Computed properties of Mg3ZnO2S2 (C2)

Mg3ZnO2S2 was built from Zn2OS (I-42d) by replacing 75% of the Zn by Mg in an ordered pattern.

Method
Structure relaxed by HSE06 in our DFT code. Also run on that structure: rMS-RPBEl (VASP). Relaxed separately: r2SCAN (our DFT code) and the machine-learned potential MACE-MPA-0.

Computing times, on virtual CPUs of a shared AMD EPYC server
Method | k-points | One run
HSE06 (our DFT code) | 5×5×5 | 76 s on 2 CPUs
r2SCAN (our DFT code) | 7×7×7 | 2 min on 1 CPU
rMS-RPBEl (VASP) | 7×7×7 | not given
TPSS (VASP) | 7×7×7 | not given
HISS (our DFT code) | 3×3×3 | 48 s on 1 CPU
MACE-MPA-0 | n/a | under 1 s on 1 CPU
One run is the wall time to compute the 8-atom cell from scratch, at fixed geometry with those k-points, plus any analysis of its bands, orbitals and charges, which differs between methods. Semilocal runs correct the energies, forces and stresses of HSE06 (our DFT code) and HISS (our DFT code) for a coarse k-mesh, and a single run's time leaves them out.

rMS-RPBEl is a regularised meta-GGA “made simple”, meant for molecules on metals. rMS-RPBEl typically makes a semiconductor's gap 0.8 eV too narrow.

Structure
The crystal is monoclinic (C2). Its primitive cell in POSCAR format:
Mg3ZnO2S2
1.0
-2.6082 2.5747 4.8946
2.5276 -2.5747 4.8548
2.6082 2.5747 -4.8946
O S Zn Mg
2 2 1 3
Direct
0.7508 0.2488 0.5011
0.0023 0.0012 0.0019
0.2606 0.7487 0.5066
0.5079 0.5013 0.0118
0.681 0.625 0.556
0.3731 0.9447 0.07
0.0491 0.125 0.4241
0.8753 0.3053 0.9285

Mg has 2 O at 1.99 to 2.00 and 2 S at 2.43 to 2.46 Å; Zn has 2 O at 2.03 and 2 S at 2.33 Å.

Properties
Band gap (eV): HSE06 gives 3.46, r2SCAN gives 2.90, rMS-RPBEl gives 2.78
Volume per atom (Å³): HSE06 gives 16.11, r2SCAN gives 16.08, MACE-MPA-0 gives 16.70
Bulk modulus (GPa): MACE-MPA-0 gives 73
Harmonic-mean electron mass (m_e): r2SCAN gives 0.273, rMS-RPBEl gives 0.271
Shear modulus (GPa): MACE-MPA-0 gives 26
Debye temperature from elasticity (K): MACE-MPA-0 gives 388

In HSE06 the gap is indirect. The hybrid HISS in our DFT code disagrees on the bulk modulus, giving 95 GPa.

Stability
At 0 K, HSE06 finds no imaginary vibration at the zone centre.